Relaxed structures: Kr

In pure Kr, every Kr atom was replaced by Ne, Ar or Xe. Each began in the structure of Kr, and the atoms and the lattice relaxed within its symmetry.

Kr (Fm-3m), relaxed in vdW-DF3-opt2 (Quantum ESPRESSO):
{"group": "Fm-3m", "cell": {"a": 5.608}, "sites": [["Kr", "4a", 0, 0, 0]]}

Ne (Fm-3m), unstable to distortion according to a learned potential, relaxed in rVV10 (VASP) (doubtful: two programs disagree under rVV10):
{"group": "Fm-3m", "cell": {"a": 4.046}, "sites": [["Ne", "4a", 0, 0, 0]]}

Ne (Fm-3m), unstable to distortion according to a learned potential, relaxed in vdW-DF3-opt2 (Quantum ESPRESSO):
{"group": "Fm-3m", "cell": {"a": 4.25}, "sites": [["Ne", "4a", 0, 0, 0]]}

Ar (Fm-3m), relaxed in rVV10 (VASP):
{"group": "Fm-3m", "cell": {"a": 5.136}, "sites": [["Ar", "4a", 0, 0, 0]]}

Ar (Fm-3m), relaxed in vdW-DF3-opt2 (Quantum ESPRESSO):
{"group": "Fm-3m", "cell": {"a": 5.228}, "sites": [["Ar", "4a", 0, 0, 0]]}

Ar (Fm-3m), relaxed in r2SCAN+rVV10 (VASP):
{"group": "Fm-3m", "cell": {"a": 5.141}, "sites": [["Ar", "4a", 0, 0, 0]]}
